Relaxed structures: MnCoNi2

A uniaxial stress strained MnCoNi2 along [001]. Positive strain is tensile. Indices refer to the conventional cell of the ordered crystal (Pmmm). On the tetragonal axes of the simpler crystal in which Mn and Co aren't told apart, [001] is of the type <100>. The atoms and the rest of the lattice relaxed, so that the only stress is the imposed one.

MnCoNi2 (Pmmm), -1% uniaxial strain along [001], spin-polarized, relaxed in PBEsol:
{"group": "Pmmm", "cell": {"a": 2.46, "b": 3.524, "c": 4.891}, "sites": [["Co", "1a", 0, 0, 0], ["Mn", "1c", 0, 0, 0.5], ["Ni", "2t", 0.5, 0.5, 0.2452]]}

MnCoNi2 (Pmmm), -0.5% uniaxial strain along [001], spin-polarized, relaxed in PBEsol:
{"group": "Pmmm", "cell": {"a": 2.461, "b": 3.514, "c": 4.916}, "sites": [["Co", "1a", 0, 0, 0], ["Mn", "1c", 0, 0, 0.5], ["Ni", "2t", 0.5, 0.5, 0.245]]}

MnCoNi2 (Pmmm), +0.5% uniaxial strain along [001], spin-polarized, relaxed in PBEsol:
{"group": "Pmmm", "cell": {"a": 2.463, "b": 3.495, "c": 4.965}, "sites": [["Co", "1a", 0, 0, 0], ["Mn", "1c", 0, 0, 0.5], ["Ni", "2t", 0.5, 0.5, 0.2446]]}

MnCoNi2 (Pmmm), +1% uniaxial strain along [001], spin-polarized, relaxed in PBEsol:
{"group": "Pmmm", "cell": {"a": 2.463, "b": 3.485, "c": 4.99}, "sites": [["Co", "1a", 0, 0, 0], ["Mn", "1c", 0, 0, 0.5], ["Ni", "2t", 0.5, 0.5, 0.2443]]}

MnCoNi2 (Pmmm), +1% uniaxial strain along [001], other dimensions held, spin-polarized, relaxed in PBEsol:
{"group": "Pmmm", "cell": {"a": 2.462, "b": 3.505, "c": 4.99}, "sites": [["Co", "1a", 0, 0, 0], ["Mn", "1c", 0, 0, 0.5], ["Ni", "2t", 0.5, 0.5, 0.2443]]}
